Computed properties of Ti3MoB4 (R-3m)

Ti3MoB4 was built from Ti3CrC4 (R-3m; itself made from WTi3C4 by substitution) by replacing C by B, then replacing Cr by Mo.

Method
VASP relaxed the cell in r2SCAN, with PBE PAW potentials (B, Ti_sv, Mo_sv), a 520 eV cutoff, Gaussian smearing of 0.1 eV. That geometry also served for RPA@r2SCAN (VASP). A copy was also relaxed with PBEsol (VASP) and the machine-learned potential PET-OMat-S.

Computing times, on virtual CPUs of a shared Intel Xeon server
Method | k-points | One run
r2SCAN (VASP) | 13×13×13 | not given
PBEsol (VASP) | 13×13×13 | not given
SCAN (VASP) | 13×13×13 | not given
RPA@r2SCAN (VASP) | n/a | not given
PET-OMat-S | n/a | under 1 s on 1 CPU
PBEsol+DMFT (w2dynamics) | 12×12×12 | 29 min on 8 CPUs
One run is the wall time to compute the 8-atom cell from scratch, at fixed geometry with those k-points, plus any analysis of its bands, orbitals and charges, which differs between methods. The RPA's time for a cell covers about twenty starts of its program, on the primitive cell and several k-meshes, which count as one run. DMFT's k-points and times are for primitive cells, which can have fewer atoms, and one run covers its bands and all the iterations of its loop.

The RPA's numerical error is about 5 meV per atom in a crystal with a clear gap and 15 in one without, or at times three times that, so it doesn't resolve smaller differences. The density of states is a broadened average over interpolated bands, and can be 20% or more from the value at the Fermi level itself.

Structure
data_Ti3MoB4
_symmetry_space_group_name_H-M 'R-3m'
_symmetry_Int_Tables_number 166
_cell_length_a 3.172
_cell_length_b 3.172
_cell_length_c 31.312
_cell_angle_alpha 90
_cell_angle_beta 90
_cell_angle_gamma 120
loop_
_atom_site_label
_atom_site_fract_x
_atom_site_fract_y
_atom_site_fract_z
B1 0 0 0.1248
B2 0 0 0.3737
Ti1 0 0 0.2512
Ti2 0 0 0.5
Mo1 0 0 0

Properties
Formation energy (eV/atom): r2SCAN gives −0.451, PBEsol gives −0.429, RPA@r2SCAN gives −0.394, PET-OMat-S gives −0.405
Volume per atom (Å³): r2SCAN gives 11.37, PBEsol gives 11.09, PET-OMat-S gives 11.40
Bulk modulus (GPa): PET-OMat-S gives 191
Density of states at E_F (states/eV per atom): r2SCAN gives 0.39, PBEsol gives 0.39

It has no band gap in r2SCAN, and the states at the Fermi level are mainly Ti d and B p. Dynamical mean-field theory (PBEsol+DMFT in w2dynamics; U = 3.2 eV and J = 0.53 eV on Mo d; U = 3.7 eV and J = 0.57 eV on Ti d) describes the paramagnet at 600 K. Such results depend on U and J. The paramagnet is a Fermi liquid. It has a mass enhancement of 1.1 and no large unscreened d moment.

Stability
At 0 K, PET-OMat-S finds no imaginary vibration in a supercell of 32 atoms.